Orthorhombic La2Ag3Si from first principles

La2Ag3Si was derived from La2Pt3Si (Pmm2) by replacing Pt by Ag.

How was it computed?
We optimised the atoms and lattice with plane-wave PBEsol, keeping the symmetry. For comparison we relaxed it with the hybrid HSE06.

Computing times, on virtual CPUs of a shared AMD EPYC server
Method | k-points | One run
PBEsol | 10×9×5 | 40 s on 1 CPU
r2SCAN | 10×9×5 | 64 s on 1 CPU
HSE06 | 8×7×4 | 2.1 min on 4 CPUs
One run is the wall time to compute the 6-atom cell from scratch, at fixed geometry with those k-points, plus any analysis of its bands, orbitals and charges, which differs between methods.

The plasma energy is the unscreened one, from the bands' slopes on the Fermi surface, which was sampled on a fine grid of its own, and not on the k-mesh. It is not the plasmon's energy, which is shifted by transitions between bands. Among metals that have been measured, Drude fits to optical data mostly come within 10% of such values for simple and noble metals. They are up to about 40% lower for transition metals and their compounds, and lower still for strongly correlated ones. The mean over directions is a root mean square. The product ρλ of resistivity and mean free path follows from the Fermi surface alone, which was sampled on a fine grid of its own, and not on the k-mesh. It assumes one mean free path λ for all electrons, and gives neither ρ nor λ by itself. The smaller it is, the less resistivity a thin film's or wire's surfaces add. As a guide to real films it is rough: among metals that have been measured, fits to resistivity against thickness match it for some, and are larger for most, at times tenfold. The mean over directions is a harmonic one. HSE06 tends to make a metal's bands too wide and its moments too large, so a GGA is often nearer to measurement.

Where are the atoms?
{"space_group": "Pmm2 (No. 25)", "abc_angstrom": [3.737, 4.511, 8.193], "angles": [90, 90, 90], "sites": [["Si", "1d", 0.5, 0.5, 0.8193], ["La", "1a", 0, 0, 0.9793], ["La", "1b", 0, 0.5, 0.4962], ["Ag", "1c", 0.5, 0, 0.3285], ["Ag", "1c", 0.5, 0, 0.6649], ["Ag", "1d", 0.5, 0.5, 0.1405]]}

What does the calculation predict?
Method | Formation energy (eV/atom) | Volume per atom (Å³) | Drude plasma energy (mean over directions), in eV | Resistivity times mean free path, ρλ (mean over directions), in 10⁻¹⁶ Ω m²
PBEsol | −0.389 | 23.02 | 3.13 | 19.5
HSE06 | −0.407 | 24.59 | n/a | n/a

It has no band gap in PBEsol. It has none in HSE06 either.

What is known of its stability?
At 0 K, r2SCAN in a DFT program finds no imaginary vibration at the zone centre, though the machine-learned potential SevenNet-l3i5 finds it unstable, with imaginary vibration in a supercell of 24 atoms (down to 41i cm⁻¹).